Orthorhombic EuRh2Zn10 from first principles

The starting structure is that of CeFe2Al10 (Cmcm), with Ce replaced by Eu, Al replaced by Zn, and Fe replaced by Rh.

Method
VASP relaxed the atoms and the lattice in PBE+U, with PBE PAW potentials (Zn, Rh_pv, Eu), a 520 eV cutoff, Gaussian smearing of 0.1 eV, U = 6 eV on Eu f and 4×4×3 k-points along the computed cell's own vectors. The spins are collinear and spin–orbit coupling is left out, so no moment has an orbital part. An atom's moment is the part within a sphere round it, so the atoms' moments needn't add up to the cell's. In a test, a search of spin orders like the one below ended with antiparallel spins for three in four known antiferromagnets, and with parallel ones for seven in eight ferromagnets.

Computing times, on virtual CPUs of a shared Intel Xeon server
Method | k-points | Work | Runs | Total CPU time
PBE+U (VASP) | 4×4×3 | 1 cell of 26 atoms, relaxed | 4 | 20 h
A total includes any relaxation, mostly from another method's geometry, and further runs for band edges, spin states, other properties or references, whose cells and meshes can differ.

The PBE+U formation energy is against the pure elements, each relaxed by the same method, and has no fitted corrections. In a test on known compounds, such values lay typically 0.05 eV per atom from measured enthalpies, and over 0.18 in one case of ten. It doesn't show whether the crystal is stable against other compounds.

Structure
The crystal is orthorhombic, Cmcm (No. 63), with a = 9.009 Å, b = 10.594 Å, c = 8.931 Å. These and the sites are of the conventional cell, and the computed one has 26 atoms.

Element | Site | Position | Spin moment in PBE+U (μB)
Zn | 8g | 0.2305, 0.3771, 1/4 | 0.00
Zn | 8g | 0.3465, 0.1313, 1/4 | 0.01
Zn | 8f | 0, 0.1516, 0.6015 | 0.01
Zn | 8f | 0, 0.3780, 0.0332 | 0.00
Zn | 8e | 0.2339, 0, 0 | 0.00
Rh | 8d | 1/4, 1/4, 0 | 0.01
Eu | 4c | 0, 0.1291, 1/4 | 6.72

Results
Net spin moment of the 26-atom cell: PBE+U gives 14.57 μB
Formation energy: PBE+U gives −0.266 eV/atom
Volume: PBE+U gives 16.39 Å³ per atom

In PBE+U the state given has parallel spins, and no gap or one of under 0.1 eV. Its spins started with sizes of 7 μB on Eu. The crystal was first relaxed from a start with parallel spins, and one other pattern of signs was then tried at that geometry. The first state is the one given. The other had antiparallel spins that cancel, and lay 5 meV per atom of Eu above it. So small a difference leaves the true order open. The relaxation kept the symmetry of the atoms and their starting spins. Any distortions of under 0.02 Å were then averaged out.